Nb2VAl3 (C2/m)

Nb2VAl3 was derived from VAl (Cmmm) by replacing 66.7% of the V by Nb in an ordered pattern.

r2SCAN: meta-GGA DFT (our DFT code), gave the structure
HSE06: hybrid DFT (our DFT code), relaxed for itself
PBEsol: plane-wave DFT (our DFT code), relaxed for itself
PET-OMat-S: machine-learned potential, relaxed for itself

Computing times, on virtual CPUs of a shared AMD EPYC server
Method | k-points | One run
r2SCAN (our DFT code) | 10×10×8 | 79 s on 1 CPU
PBEsol (our DFT code) | 10×10×8 | 55 s on 1 CPU
SCAN+rVV10 (VASP) | 10×10×8 | not given
HSE06 (our DFT code) | 8×8×7 | 1.8 min on 4 CPUs
PET-OMat-S | n/a | under 1 s on 1 CPU
One run is the wall time to compute the 6-atom cell from scratch, at fixed geometry with those k-points, plus any analysis of its bands, orbitals and charges, which differs between methods.

The cell's proportions changed by 25% as it relaxed. HSE06 tends to make a metal's bands too wide and its moments too large, so a GGA is often nearer to measurement. The density of states is a broadened average over interpolated bands, and can be 20% or more from the value at the Fermi level itself.

The crystal is monoclinic (C2/m). Its primitive cell in extended XYZ format, in Å:
6
Lattice="0 -3.771 0 -2.0191 1.8855 -4.1711 4.0247 0 -4.1653" pbc="T T T"
Al -0.002 -1.885 -2.085
Al 0.017 -1.885 -6.254
Al 1.984 0 -6.252
Nb 3.963 0 -4.196
Nb 0.057 0 -4.139
V 2.01 -1.885 -4.167

Property | r2SCAN | HSE06 | PBEsol | PET-OMat-S
Formation energy (eV/atom) | −0.328 | −0.359 | −0.262 | −0.267
Volume per atom (Å³) | 15.84 | 15.73 | 15.58 | 16.08
Bulk modulus (GPa) | n/a | 155 | 154 | 145
Density of states within 0.4 eV of E_F (states/eV per atom) | 0.55 | 0.43 | 0.59 | n/a
Shear modulus (GPa) | n/a | 66 | 70 | 47
Debye temperature from elasticity (K) | n/a | 455 | 468 | 388

It has no band gap in r2SCAN, and the states at the Fermi level are mainly Nb d and V d. It has none in HSE06 either.

At 0 K, r2SCAN finds no imaginary vibration at the zone centre.